Relaxed structures: BN

In BN, a fraction x of the N atoms was replaced by P. Every composition used one cell of 16 atoms with 8 of these sites, and the atoms and the lattice relaxed.

B8PN7 (P3m1), relaxed in PBEsol (VASP):
{"group": "P3m1", "cell": {"a": 5.275, "c": 4.365}, "sites": [["B", "1a", 0, 0, 0.5046], ["B", "1c", "2/3", "1/3", 0.9524], ["B", "3d", 0.034, 0.517, 0.5115], ["B", "3d", 0.1676, 0.3351, 0.0043], ["N", "1a", 0, 0, 0.8794], ["N", "3d", 0.0107, 0.5054, 0.8723], ["N", "3d", 0.1675, 0.3349, 0.3767], ["P", "1c", "2/3", "1/3", 0.369]]}
